Relaxed structures: W2CoPtNi2

In W2CoPtNi2, every Co atom was replaced by Mn, Pd or Ir. Each began in the structure of W2CoPtNi2, and the atoms and the lattice relaxed within its symmetry.

W2CoPtNi2 (P4mm), spin-polarized, relaxed in r2SCAN:
{"group": "P4mm", "cell": {"a": 2.656, "c": 11.189}, "sites": [["Co", "1b", 0.5, 0.5, 0.4978], ["Ni", "1b", 0.5, 0.5, 0.1643], ["Ni", "1b", 0.5, 0.5, 0.8359], ["Pt", "1a", 0, 0, 0.3325], ["W", "1a", 0, 0, 0.0017], ["W", "1a", 0, 0, 0.6678]]}

W2CoPtNi2 (P4mm), spin-polarized, relaxed in HSE06 (doubtful):
{"group": "P4mm", "cell": {"a": 2.662, "c": 11.263}, "sites": [["Co", "1b", 0.5, 0.5, 0.4956], ["Ni", "1b", 0.5, 0.5, 0.1636], ["Ni", "1b", 0.5, 0.5, 0.8379], ["Pt", "1a", 0, 0, 0.3293], ["W", "1a", 0, 0, 0.002], ["W", "1a", 0, 0, 0.6717]]}

W2MnPtNi2 (P4mm), spin-polarized, not the ground state, relaxed in PBEsol:
{"group": "P4mm", "cell": {"a": 2.644, "c": 11.242}, "sites": [["Mn", "1b", 0.5, 0.5, 0.4957], ["Ni", "1b", 0.5, 0.5, 0.163], ["Ni", "1b", 0.5, 0.5, 0.8369], ["Pt", "1a", 0, 0, 0.3303], ["W", "1a", 0, 0, 0.0029], ["W", "1a", 0, 0, 0.6712]]}

W2PdPtNi2 (P4mm), relaxed in r2SCAN:
{"group": "P4mm", "cell": {"a": 2.692, "c": 11.359}, "sites": [["Ni", "1b", 0.5, 0.5, 0.1565], ["Ni", "1b", 0.5, 0.5, 0.839], ["Pd", "1b", 0.5, 0.5, 0.505], ["Pt", "1a", 0, 0, 0.3178], ["W", "1a", 0, 0, 0.0009], ["W", "1a", 0, 0, 0.6809]]}

W2PdPtNi2 (P4mm), relaxed in PBEsol:
{"group": "P4mm", "cell": {"a": 2.683, "c": 11.276}, "sites": [["Ni", "1b", 0.5, 0.5, 0.1571], ["Ni", "1b", 0.5, 0.5, 0.8387], ["Pd", "1b", 0.5, 0.5, 0.5043], ["Pt", "1a", 0, 0, 0.3187], ["W", "1a", 0, 0, 0.0011], ["W", "1a", 0, 0, 0.68]]}

W2IrPtNi2 (P4mm), relaxed in PBEsol:
{"group": "P4mm", "cell": {"a": 2.704, "c": 11.103}, "sites": [["Ir", "1b", 0.5, 0.5, 0.5056], ["Ni", "1b", 0.5, 0.5, 0.1579], ["Ni", "1b", 0.5, 0.5, 0.8386], ["Pt", "1a", 0, 0, 0.321], ["W", "1a", 0, 0, 0.0018], ["W", "1a", 0, 0, 0.6751]]}

W2IrPtNi2 (P4mm), relaxed in HSE06:
{"group": "P4mm", "cell": {"a": 2.705, "c": 11.152}, "sites": [["Ir", "1b", 0.5, 0.5, 0.5067], ["Ni", "1b", 0.5, 0.5, 0.1583], ["Ni", "1b", 0.5, 0.5, 0.8382], ["Pt", "1a", 0, 0, 0.3218], ["W", "1a", 0, 0, 0.0025], ["W", "1a", 0, 0, 0.6725]]}

W2IrPtNi2 (P4mm), held on the lattice of W2CoPtNi2, relaxed in r2SCAN:
{"group": "P4mm", "cell": {"a": 2.656, "c": 11.191}, "sites": [["Ir", "1b", 0.5, 0.5, 0.5046], ["Ni", "1b", 0.5, 0.5, 0.1585], ["Ni", "1b", 0.5, 0.5, 0.8385], ["Pt", "1a", 0, 0, 0.3207], ["W", "1a", 0, 0, 0.0015], ["W", "1a", 0, 0, 0.6762]]}

W2IrPtNi2 (P4mm), held on the lattice of W2CoPtNi2, relaxed in PBEsol:
{"group": "P4mm", "cell": {"a": 2.654, "c": 10.967}, "sites": [["Ir", "1b", 0.5, 0.5, 0.5038], ["Ni", "1b", 0.5, 0.5, 0.1584], ["Ni", "1b", 0.5, 0.5, 0.839], ["Pt", "1a", 0, 0, 0.3202], ["W", "1a", 0, 0, 0.0019], ["W", "1a", 0, 0, 0.6767]]}
